Relaxed structures: PbSn

In PbSn, every Sn atom was replaced by Si, Ga or Ge. Each began in the structure of PbSn, and the atoms and the lattice relaxed within its symmetry.

PbSn (I-4m2), unstable to distortion according to a learned potential, relaxed in PBE (GPAW):
{"group": "I-4m2", "cell": {"a": 6.096, "c": 3.299}, "sites": [["Pb", "2a", 0, 0, 0], ["Sn", "2c", 0, 0.5, 0.25]]}

PbGa (I-4m2), unstable to distortion according to a learned potential, relaxed in PBE (GPAW):
{"group": "I-4m2", "cell": {"a": 5.722, "c": 3.23}, "sites": [["Ga", "2c", 0, 0.5, 0.25], ["Pb", "2a", 0, 0, 0]]}

PbGe (I-4m2), unstable to distortion according to a learned potential, relaxed in PBE (GPAW):
{"group": "I-4m2", "cell": {"a": 5.726, "c": 3.198}, "sites": [["Ge", "2c", 0, 0.5, 0.25], ["Pb", "2a", 0, 0, 0]]}

PbGe (I-4m2), held on the lattice of PbSn, relaxed in PBE (GPAW):
{"group": "I-4m2", "cell": {"a": 6.096, "c": 3.299}, "sites": [["Ge", "2c", 0, 0.5, 0.25], ["Pb", "2a", 0, 0, 0]]}
